Relaxed structures: Cd4Sn5GeO16

One point defect at a time was put into Cd4Sn5GeO16: O vacancy (site 7 of 8); Cd vacancy (site 2 of 2); Ge interstitial. The perfect cell has 26 atoms. Its lattice was held, and the atoms relaxed.

A neutral O vacancy (site 7 of 8) in Cd4Sn5GeO16 (P-1), 26-atom cell, relaxed in HSE06:
25
Lattice="-1.569 -6.092 -0.0852 -6.3671 0.0241 0.0217 -1.5582 -0.809 -9.201" pbc="T T T"
Sn -3.119 -6.855 -9.268
Ge -6.301 -6.717 -9.144
O -6.31 -2.029 -8.885
O -3.176 -2.043 -8.912
O -1.557 -0.804 -7.133
Sn -6.368 -2.369 -6.911
Sn -3.135 -2.374 -6.937
O -4.754 -3.56 -6.797
O -7.942 -3.587 -6.717
Cd -4.751 -5.474 -5.772
Cd -7.938 -5.475 -5.666
O -6.246 -1.584 -5.105
O -3.255 -1.586 -5.133
O -3.2 -5.411 -4.221
O -6.296 -5.321 -4.209
Cd -1.565 -1.515 -3.655
Cd -4.732 -1.399 -3.454
O -1.577 -3.377 -2.614
O -4.732 -3.346 -2.565
Sn -6.328 -4.566 -2.361
Sn -3.174 -4.626 -2.388
O -7.921 -6.073 -2.093
O -4.771 -6.039 -1.863
O -6.339 -4.705 -0.312
O -3.151 -4.737 -0.34

A neutral O vacancy (site 7 of 8) in Cd4Sn5GeO16 (P-1), 26-atom cell, relaxed in PBEsol:
25
Lattice="-1.5722 -6.012 -0.0462 -6.3797 0.0236 0.0214 -1.5618 -0.7402 -9.2671" pbc="T T T"
Sn -3.13 -6.712 -9.292
O -6.221 -1.953 -8.979
O -3.278 -1.974 -9.002
O -1.551 -0.767 -7.211
O -4.77 -3.596 -6.852
O -7.968 -3.512 -6.856
Sn -6.345 -2.306 -6.923
Sn -3.193 -2.298 -6.937
Cd -4.773 -5.402 -5.719
Cd -7.956 -5.337 -5.699
O -3.205 -1.563 -5.068
O -6.291 -1.513 -5.082
O -6.348 -5.154 -4.203
O -3.176 -5.209 -4.226
Cd -1.549 -1.408 -3.604
Cd -4.748 -1.334 -3.496
O -4.747 -3.209 -2.457
Sn -3.171 -4.475 -2.371
O -1.571 -3.211 -2.43
Sn -6.347 -4.438 -2.343
O -7.948 -5.959 -2.057
O -4.77 -6.042 -2.004
O -6.241 -4.702 -0.272
O -3.267 -4.721 -0.295
Ge -3.183 -0.002 -0.095

A neutral O vacancy (site 7 of 8) in Cd4Sn5GeO16 (P-1), 26-atom cell, relaxed in r2SCAN:
25
Lattice="-1.5741 -6.0571 -0.0245 -6.3739 0.0201 0.0232 -1.5578 -0.7148 -9.1588" pbc="T T T"
Sn -3.126 -6.734 -9.17
Ge -6.311 -6.612 -9.053
O -3.188 -1.968 -8.892
O -6.299 -1.95 -8.861
O -1.556 -0.739 -7.092
Sn -6.37 -2.322 -6.874
Sn -3.141 -2.327 -6.904
O -4.758 -3.525 -6.786
O -7.948 -3.547 -6.718
Cd -4.765 -5.415 -5.714
Cd -7.949 -5.403 -5.602
O -6.254 -1.551 -5.053
O -3.246 -1.561 -5.08
O -3.21 -5.291 -4.162
O -6.305 -5.216 -4.147
Cd -1.562 -1.433 -3.588
Cd -4.727 -1.339 -3.414
O -4.743 -3.256 -2.452
O -1.582 -3.285 -2.508
Sn -6.339 -4.484 -2.288
Sn -3.182 -4.536 -2.314
O -7.938 -6.023 -2.042
O -4.777 -5.999 -1.821
O -3.165 -4.699 -0.26
O -6.344 -4.672 -0.235

A neutral Cd vacancy (site 2 of 2) in Cd4Sn5GeO16 (P-1), 26-atom cell, spin-polarized, relaxed in HSE06:
25
Lattice="-1.569 -6.092 -0.0852 -6.3671 0.0241 0.0217 -1.5582 -0.809 -9.201" pbc="T T T"
Ge -6.335 -6.851 -9.26
Sn -3.17 -6.865 -9.254
O -3.263 -2.063 -9.017
O -6.277 -1.998 -8.86
O -4.662 -0.762 -7.283
O -1.669 -0.831 -7.14
Sn -3.19 -2.368 -7.005
O -4.755 -3.564 -6.756
O -7.931 -3.529 -6.767
Sn -6.319 -2.283 -6.829
Cd -4.736 -5.528 -5.743
Cd -7.901 -5.402 -5.664
O -6.213 -1.426 -5.084
O -3.066 -1.712 -5.036
O -6.229 -4.816 -4.32
O -3.167 -5.436 -4.217
Cd -1.223 -1.547 -3.436
O -4.879 -3.414 -2.727
O -1.612 -3.434 -2.471
Sn -3.253 -4.61 -2.41
Sn -6.404 -4.724 -2.345
O -7.992 -6.072 -2.059
O -4.805 -6.071 -1.928
O -6.299 -4.796 -0.268
O -3.287 -4.798 -0.323

A neutral Cd vacancy (site 2 of 2) in Cd4Sn5GeO16 (P-1), 26-atom cell, spin-polarized, relaxed in PBEsol:
25
Lattice="-1.5722 -6.012 -0.0462 -6.3797 0.0236 0.0214 -1.5618 -0.7402 -9.2671" pbc="T T T"
Sn -9.51 -6.727 -9.284
O -6.247 -2.004 -8.99
O -3.229 -2.015 -9.001
O -4.729 -0.704 -7.323
O -1.52 -0.749 -7.193
Sn -6.3 -2.257 -6.926
Sn -3.166 -2.251 -6.941
O -7.934 -3.483 -6.818
O -4.731 -3.533 -6.798
Cd -7.967 -5.354 -5.742
Cd -4.824 -5.402 -5.666
O -3.177 -1.546 -5.056
O -6.236 -1.439 -5.065
O -6.405 -4.667 -4.394
O -3.174 -5.291 -4.226
Cd -1.5 -1.474 -3.54
O -4.833 -3.312 -2.618
Sn -6.375 -4.619 -2.379
O -1.587 -3.294 -2.42
Sn -3.224 -4.498 -2.339
O -8.003 -5.966 -2.067
O -4.744 -6.039 -1.948
O -6.261 -4.742 -0.271
O -3.266 -4.735 -0.24
Ge -4.757 -5.995 -0.04

A neutral Cd vacancy (site 2 of 2) in Cd4Sn5GeO16 (P-1), 26-atom cell, spin-polarized, relaxed in r2SCAN:
25
Lattice="-1.5741 -6.0571 -0.0245 -6.3739 0.0201 0.0232 -1.5578 -0.7148 -9.1588" pbc="T T T"
Ge -6.33 -6.731 -9.168
Sn -3.154 -6.746 -9.163
O -3.247 -1.983 -8.967
O -6.264 -1.939 -8.848
O -4.676 -0.692 -7.229
O -1.617 -0.754 -7.087
Sn -3.176 -2.298 -6.942
Sn -6.309 -2.248 -6.809
O -7.93 -3.484 -6.744
O -4.74 -3.52 -6.73
Cd -4.782 -5.451 -5.663
Cd -7.945 -5.364 -5.635
O -3.106 -1.646 -4.98
O -6.202 -1.424 -5.015
O -6.325 -4.733 -4.301
O -3.189 -5.324 -4.161
Cd -1.324 -1.467 -3.413
O -4.87 -3.323 -2.585
O -1.602 -3.339 -2.381
Sn -6.393 -4.641 -2.301
Sn -3.25 -4.51 -2.321
O -8.001 -5.998 -2.015
O -4.783 -6.033 -1.89
O -6.286 -4.768 -0.202
O -3.282 -4.763 -0.225

A neutral Ge interstitial in Cd4Sn5GeO16 (P-1), 26-atom cell, relaxed in HSE06:
27
Lattice="-1.569 -6.092 -0.0852 -6.3671 0.0241 0.0217 -1.5582 -0.809 -9.201" pbc="T T T"
O -6.275 -2.137 -9.105
O -3.329 -2.108 -9.112
Sn -3.225 -5.157 -8.635
O -4.805 -0.777 -7.461
O -1.599 -0.804 -7.327
Sn -6.383 -2.227 -7.057
Sn -3.199 -2.206 -7.069
O -7.972 -3.48 -6.853
O -4.8 -3.49 -6.835
Cd -7.981 -5.411 -5.785
Cd -4.817 -5.345 -5.717
O -6.354 -1.582 -5.187
O -3.242 -1.548 -5.215
O -3.187 -5.513 -4.319
O -6.425 -5.406 -4.296
Cd -1.621 -1.695 -3.809
Cd -4.775 -1.569 -3.694
O -4.783 -3.528 -2.792
O -1.663 -3.531 -2.62
Sn -3.24 -4.81 -2.489
Sn -6.393 -4.72 -2.451
O -7.977 -6.202 -2.075
O -3.27 -0.176 -2.031
Ge -6.383 -1.659 -0.909
O -3.46 -4.82 -0.485
O -6.186 -4.825 -0.448
Ge -3.252 -0.045 -0.145

A neutral Ge interstitial in Cd4Sn5GeO16 (P-1), 26-atom cell, relaxed in PBEsol:
27
Lattice="-1.5722 -6.012 -0.0462 -6.3797 0.0236 0.0214 -1.5618 -0.7402 -9.2671" pbc="T T T"
O -6.261 -2.092 -9.18
O -3.345 -2.049 -9.174
Sn -3.246 -4.99 -8.656
O -4.821 -0.701 -7.495
O -1.585 -0.732 -7.36
Sn -6.391 -2.188 -7.12
Sn -3.199 -2.111 -7.113
O -8.001 -3.449 -6.952
O -4.785 -3.46 -6.925
Cd -7.997 -5.331 -5.814
Cd -4.821 -5.217 -5.686
O -6.366 -1.571 -5.221
O -3.243 -1.485 -5.235
O -3.174 -5.391 -4.314
O -6.455 -5.291 -4.299
Cd -1.617 -1.641 -3.825
Cd -4.787 -1.511 -3.722
O -4.806 -3.416 -2.748
O -1.669 -3.407 -2.55
Sn -3.252 -4.712 -2.459
Sn -6.417 -4.638 -2.425
O -7.998 -6.132 -2.079
O -3.281 -0.178 -2.068
Ge -6.389 -1.674 -0.914
O -6.198 -4.739 -0.409
O -3.491 -4.726 -0.446
Ge -3.264 -0.049 -0.148

A neutral Ge interstitial in Cd4Sn5GeO16 (P-1), 26-atom cell, relaxed in r2SCAN:
27
Lattice="-1.5741 -6.0571 -0.0245 -6.3739 0.0201 0.0232 -1.5578 -0.7148 -9.1588" pbc="T T T"
O -6.263 -2.053 -9.07
O -3.337 -2.015 -9.076
Sn -3.238 -5.043 -8.54
O -4.808 -0.687 -7.401
O -1.595 -0.728 -7.282
Sn -6.384 -2.17 -7.014
Sn -3.198 -2.139 -7.028
O -7.974 -3.424 -6.834
O -4.8 -3.434 -6.814
Cd -7.986 -5.345 -5.738
Cd -4.831 -5.275 -5.66
O -3.241 -1.509 -5.165
O -6.359 -1.555 -5.131
O -3.187 -5.415 -4.268
O -6.441 -5.309 -4.236
Cd -1.623 -1.633 -3.747
Cd -4.772 -1.505 -3.639
O -4.792 -3.455 -2.712
O -1.68 -3.457 -2.527
Sn -3.253 -4.742 -2.426
Sn -6.407 -4.646 -2.384
O -7.991 -6.155 -2.014
O -3.273 -0.173 -2.048
Ge -6.383 -1.652 -0.904
O -6.189 -4.791 -0.379
O -3.488 -4.779 -0.417
Ge -3.257 -0.048 -0.145
